Relaxed structures: Fe2Pt3Ni3

Biaxial strain was applied to Fe2Pt3Ni3 in the (001) plane. Positive strain is tensile. The atoms and the rest of the lattice relaxed, so that the only stress is the imposed one.

Fe2Pt3Ni3 (P4mm), -1.5% biaxial strain in the (001) plane, spin-polarized, relaxed in PBEsol (VASP):
{"group": "P4mm", "cell": {"a": 3.689, "c": 7.306}, "sites": [["Fe", "1a", 0, 0, 0.0182], ["Fe", "1a", 0, 0, 0.4824], ["Ni", "1b", 0.5, 0.5, 0.0147], ["Ni", "2c", 0, 0.5, 0.2399], ["Pt", "1b", 0.5, 0.5, 0.4816], ["Pt", "2c", 0, 0.5, 0.7617]]}

Fe2Pt3Ni3 (P4mm), -0.75% biaxial strain in the (001) plane, spin-polarized, relaxed in PBEsol (VASP):
{"group": "P4mm", "cell": {"a": 3.717, "c": 7.238}, "sites": [["Fe", "1a", 0, 0, 0.0184], ["Fe", "1a", 0, 0, 0.4821], ["Ni", "1b", 0.5, 0.5, 0.015], ["Ni", "2c", 0, 0.5, 0.2399], ["Pt", "1b", 0.5, 0.5, 0.4812], ["Pt", "2c", 0, 0.5, 0.7617]]}

Fe2Pt3Ni3 (P4mm), +0.75% biaxial strain in the (001) plane, spin-polarized, relaxed in PBEsol (VASP):
{"group": "P4mm", "cell": {"a": 3.774, "c": 7.101}, "sites": [["Fe", "1a", 0, 0, 0.019], ["Fe", "1a", 0, 0, 0.4814], ["Ni", "1b", 0.5, 0.5, 0.0159], ["Ni", "2c", 0, 0.5, 0.2395], ["Pt", "1b", 0.5, 0.5, 0.4804], ["Pt", "2c", 0, 0.5, 0.7621]]}

Fe2Pt3Ni3 (P4mm), +1.5% biaxial strain in the (001) plane, spin-polarized, relaxed in PBEsol (VASP):
{"group": "P4mm", "cell": {"a": 3.802, "c": 7.031}, "sites": [["Fe", "1a", 0, 0, 0.0193], ["Fe", "1a", 0, 0, 0.4811], ["Ni", "1b", 0.5, 0.5, 0.0164], ["Ni", "2c", 0, 0.5, 0.2393], ["Pt", "1b", 0.5, 0.5, 0.4799], ["Pt", "2c", 0, 0.5, 0.7623]]}

Fe2Pt3Ni3 (P4mm), +1.5% biaxial strain in the (001) plane, other dimensions held, spin-polarized, relaxed in PBEsol (VASP):
{"group": "P4mm", "cell": {"a": 3.802, "c": 7.169}, "sites": [["Fe", "1a", 0, 0, 0.0182], ["Fe", "1a", 0, 0, 0.482], ["Ni", "1b", 0.5, 0.5, 0.0152], ["Ni", "2c", 0, 0.5, 0.2399], ["Pt", "1b", 0.5, 0.5, 0.4807], ["Pt", "2c", 0, 0.5, 0.762]]}
